Crystal record: KCrSi3O8 (P-1)

The starting structure is that of KAlSi3O8 (P-1), with Al replaced by Cr.

Method
VASP relaxed the atoms and the lattice in PBE+U, with PBE PAW potentials (O, Si, K_sv, Cr_pv), a 520 eV cutoff, Gaussian smearing of 0.05 eV, U = 3.7 eV on Cr d and 4×4×4 k-points along the computed cell's own vectors. r2SCAN was run once at that geometry, with no U, from the same starting spins. Its potential for Cr has the 3p shell in the core. The spins are collinear and spin–orbit coupling is left out, so no moment has an orbital part. An atom's moment is the part within a sphere round it, so the atoms' moments needn't add up to the cell's. In a test, such moments on V to Ni lay typically 0.2 to 0.4 μB from measured ordered moments. In a test, a search of spin orders like the one below ended with antiparallel spins for three in four known antiferromagnets, and with parallel ones for seven in eight ferromagnets.

Computing times, on virtual CPUs of a shared Intel Xeon server
Method | k-points | Work | Runs | Total CPU time
PBE+U (VASP) | 4×4×4 | 1 cell of 26 atoms, relaxed | 3 | 2.8 h
r2SCAN (VASP) | 4×4×4 | 1 cell of 26 atoms, fixed geometry | 1 | 2 h
A total includes any relaxation, mostly from another method's geometry, and further runs for band edges, spin states, other properties or references, whose cells and meshes can differ.

The atoms moved far, or the cell changed much in shape, as it relaxed. So its bonds may not be those of the starting structure. The PBE+U formation energy is against the pure elements, each relaxed by the same method but with no U on Cr. It includes the fitted corrections of Wang et al. (2021) that the Materials Project uses: −0.687 eV for each O and −1.999 eV for each Cr. In a test on known compounds, such values lay typically 0.05 eV per atom from measured enthalpies, and over 0.18 in one case of ten. It doesn't show whether the crystal is stable against other compounds.

Structure
The crystal is triclinic (P-1). Its 26-atom cell in extended XYZ format, in Å:
26
Lattice="7.4394 -0.3743 0.0998 -2.2129 7.4843 -0.3289 -1.7528 -3.811 6.3707" pbc="T T T"
O -1.33 -2.197 5.263
O 4.804 5.496 0.879
O 3.974 0.956 2.029
O -0.5 2.343 4.113
O 5.467 2.609 0.532
O -1.994 0.69 5.61
O 4.815 -1.472 2.756
O -1.342 4.771 3.386
O 3.096 -0.333 4.184
O 0.377 3.632 1.957
O 3.361 3.497 1.86
O 0.113 -0.198 4.281
O 1.229 4.335 4.487
O 2.245 -1.036 1.654
O 2.349 5.199 -0.042
O 1.125 -1.9 6.184
Si 3.31 5.037 1.27
Si 0.164 -1.739 4.872
Si 3.946 2.215 0.996
Si -0.472 1.084 5.146
Si 3.419 -0.496 2.604
Si 0.055 3.795 3.537
K 3.284 2.341 4.578
K 0.189 0.958 1.564
Cr 4.448 -1.474 5.038
Cr -0.975 4.773 1.103

Spin moments in μB, in the same order of atoms:
PBE+U: 0.01 0.01 0.00 0.00 −0.03 −0.03 −0.01 −0.01 0.00 0.00 0.00 0.00 −0.01 −0.01 0.00 0.00 0.00 0.00 0.00 0.00 0.00 0.00 0.00 0.00 2.92 2.92
r2SCAN: 0.02 0.02 0.00 0.00 −0.01 −0.01 −0.01 −0.01 0.02 0.02 0.00 0.00 0.01 0.01 0.00 0.00 0.00 0.00 0.00 0.00 0.00 0.00 0.00 0.00 2.86 2.86

Results
Property | Method and value
Net spin moment of the 26-atom cell | PBE+U gives 6.00 μB, r2SCAN gives 6.00 μB
Formation energy | PBE+U gives −2.939 eV/atom
Volume | PBE+U gives 13.16 Å³ per atom

In PBE+U the state given has parallel spins, and a gap at the computed k-points. Its spins started with sizes of 4 μB on Cr. The crystal was first relaxed from a start with parallel spins, and one other pattern of signs was then tried at that geometry. The first state is the one given. The other had antiparallel spins that cancel, and lay 2 meV per atom of Cr above it. So small a difference leaves the true order open. The relaxation kept the symmetry of the atoms and their starting spins. Any distortions of under 0.02 Å were then averaged out.